Relaxed structures: AuAgSn4

In AuAgSn4, every Sn atom was replaced by In, Sb, Pb or Bi. Each began in the structure of AuAgSn4, and the atoms and the lattice relaxed within its symmetry.

AuAgSn4 (P2/m), relaxed in optPBE-vdW (VASP):
{"group": "P2/m", "cell": {"a": 4.981, "b": 4.663, "c": 6.93, "beta": 94.45}, "sites": [["Ag", "1a", 0, 0, 0], ["Au", "1h", 0.5, 0.5, 0.5], ["Sn", "2m", 0.4803, 0, 0.759], ["Sn", "2n", 0.0179, 0.5, 0.7365]]}

AuAgSn4 (P2/m), relaxed in r2SCAN (our DFT code):
{"group": "P2/m", "cell": {"a": 4.873, "b": 4.599, "c": 6.824, "beta": 94.65}, "sites": [["Ag", "1a", 0, 0, 0], ["Au", "1h", 0.5, 0.5, 0.5], ["Sn", "2m", 0.479, 0, 0.7581], ["Sn", "2n", 0.0189, 0.5, 0.7371]]}

AuAgSn4 (P2/m), relaxed in HSE06 (our DFT code):
{"group": "P2/m", "cell": {"a": 4.837, "b": 4.668, "c": 6.774, "beta": 93.8}, "sites": [["Ag", "1a", 0, 0, 0], ["Au", "1h", 0.5, 0.5, 0.5], ["Sn", "2m", 0.4818, 0, 0.7543], ["Sn", "2n", 0.0147, 0.5, 0.741]]}

AuAgSn4 (P2/m), relaxed in vdW-DF-cx (SIESTA):
{"group": "P2/m", "cell": {"a": 4.904, "b": 4.613, "c": 6.827, "beta": 94.45}, "sites": [["Ag", "1a", 0, 0, 0], ["Au", "1h", 0.5, 0.5, 0.5], ["Sn", "2m", 0.481, 0, 0.7592], ["Sn", "2n", 0.0175, 0.5, 0.7387]]}

AuAgIn4 (P4/mmm), relaxed in PBEsol (our DFT code):
{"group": "P4/mmm", "cell": {"a": 4.636, "c": 6.535}, "sites": [["Ag", "1a", 0, 0, 0], ["Au", "1d", 0.5, 0.5, 0.5], ["In", "4i", 0, 0.5, 0.2501]]}

AuAgIn4 (started in P4/mmm), relaxed in optPBE-vdW (VASP):
{"group": "P2/m", "cell": {"a": 4.794, "b": 4.793, "c": 6.718, "beta": 90.04}, "sites": [["Ag", "1a", 0, 0, 0], ["Au", "1h", 0.5, 0.5, 0.5], ["In", "2m", 0.4999, 0, 0.7495], ["In", "2n", 0.0001, 0.5, 0.7495]]}

AuAgSb4 (P2/m), relaxed in optPBE-vdW (VASP):
{"group": "P2/m", "cell": {"a": 5.169, "b": 4.201, "c": 7.282, "beta": 90.09}, "sites": [["Ag", "1a", 0, 0, 0], ["Au", "1f", 0, 0.5, 0.5], ["Sb", "2m", 0.3171, 0, 0.337], ["Sb", "2n", 0.3175, 0.5, 0.8293]]}

AuAgSb4 (P2/m), relaxed in r2SCAN (our DFT code):
{"group": "P2/m", "cell": {"a": 5.11, "b": 4.131, "c": 7.167, "beta": 90.21}, "sites": [["Ag", "1a", 0, 0, 0], ["Au", "1f", 0, 0.5, 0.5], ["Sb", "2m", 0.3175, 0, 0.3374], ["Sb", "2n", 0.3184, 0.5, 0.828]]}

AuAgSb4 (P2/m), relaxed in HSE06 (our DFT code):
{"group": "P2/m", "cell": {"a": 5.152, "b": 4.149, "c": 7.056, "beta": 90.48}, "sites": [["Ag", "1a", 0, 0, 0], ["Au", "1f", 0, 0.5, 0.5], ["Sb", "2m", 0.3236, 0, 0.6632], ["Sb", "2n", 0.3225, 0.5, 0.1743]]}

AuAgPb4 (started in P4/mmm), relaxed in HSE06 (our DFT code):
{"group": "P2/m", "cell": {"a": 4.888, "b": 4.887, "c": 7.136, "beta": 90.08}, "sites": [["Ag", "1a", 0, 0, 0], ["Au", "1h", 0.5, 0.5, 0.5], ["Pb", "2m", 0.4997, 0, 0.7449], ["Pb", "2n", 0.0003, 0.5, 0.7449]]}

AuAgBi4 (started in P4/mmm), unstable to distortion according to a learned potential, relaxed in optPBE-vdW (VASP):
{"group": "Pmmm", "cell": {"a": 5.036, "b": 5.038, "c": 7.104}, "sites": [["Ag", "1a", 0, 0, 0], ["Au", "1h", 0.5, 0.5, 0.5], ["Bi", "2r", 0, 0.5, 0.2513], ["Bi", "2s", 0.5, 0, 0.2513]]}

AuAgBi4 (started in P4/mmm), unstable to distortion according to a learned potential, relaxed in HSE06 (our DFT code):
{"group": "Pmmm", "cell": {"a": 4.966, "b": 4.968, "c": 7.024}, "sites": [["Ag", "1a", 0, 0, 0], ["Au", "1h", 0.5, 0.5, 0.5], ["Bi", "2r", 0, 0.5, 0.2526], ["Bi", "2s", 0.5, 0, 0.2525]]}

AuAgBi4 (P4/mmm), unstable to distortion according to a learned potential, relaxed in vdW-DF-cx (SIESTA):
{"group": "P4/mmm", "cell": {"a": 4.985, "c": 7.037}, "sites": [["Ag", "1a", 0, 0, 0], ["Au", "1d", 0.5, 0.5, 0.5], ["Bi", "4i", 0, 0.5, 0.2505]]}

AuAgIn4 (P2/m), held on the lattice of AuAgSn4, relaxed in PBEsol (our DFT code):
{"group": "P2/m", "cell": {"a": 4.808, "b": 4.607, "c": 6.737, "beta": 93.93}, "sites": [["Ag", "1a", 0, 0, 0], ["Au", "1h", 0.5, 0.5, 0.5], ["In", "2m", 0.4904, 0, 0.7528], ["In", "2n", 0.0085, 0.5, 0.7446]]}

AuAgIn4 (P2/m), held on the lattice of AuAgSn4, relaxed in optPBE-vdW (VASP):
{"group": "P2/m", "cell": {"a": 4.981, "b": 4.664, "c": 6.93, "beta": 94.47}, "sites": [["Ag", "1a", 0, 0, 0], ["Au", "1h", 0.5, 0.5, 0.5], ["In", "2m", 0.4905, 0, 0.7556], ["In", "2n", 0.008, 0.5, 0.7415]]}

AuAgIn4 (P2/m), held on the lattice of AuAgSn4, relaxed in r2SCAN (our DFT code):
{"group": "P2/m", "cell": {"a": 4.872, "b": 4.6, "c": 6.825, "beta": 94.67}, "sites": [["Ag", "1a", 0, 0, 0], ["Au", "1h", 0.5, 0.5, 0.5], ["In", "2m", 0.4886, 0, 0.7538], ["In", "2n", 0.0091, 0.5, 0.7416]]}

AuAgIn4 (P2/m), held on the lattice of AuAgSn4, relaxed in HSE06 (our DFT code):
{"group": "P2/m", "cell": {"a": 4.835, "b": 4.672, "c": 6.77, "beta": 93.83}, "sites": [["Ag", "1a", 0, 0, 0], ["Au", "1h", 0.5, 0.5, 0.5], ["In", "2m", 0.4885, 0, 0.7502], ["In", "2n", 0.0092, 0.5, 0.7448]]}
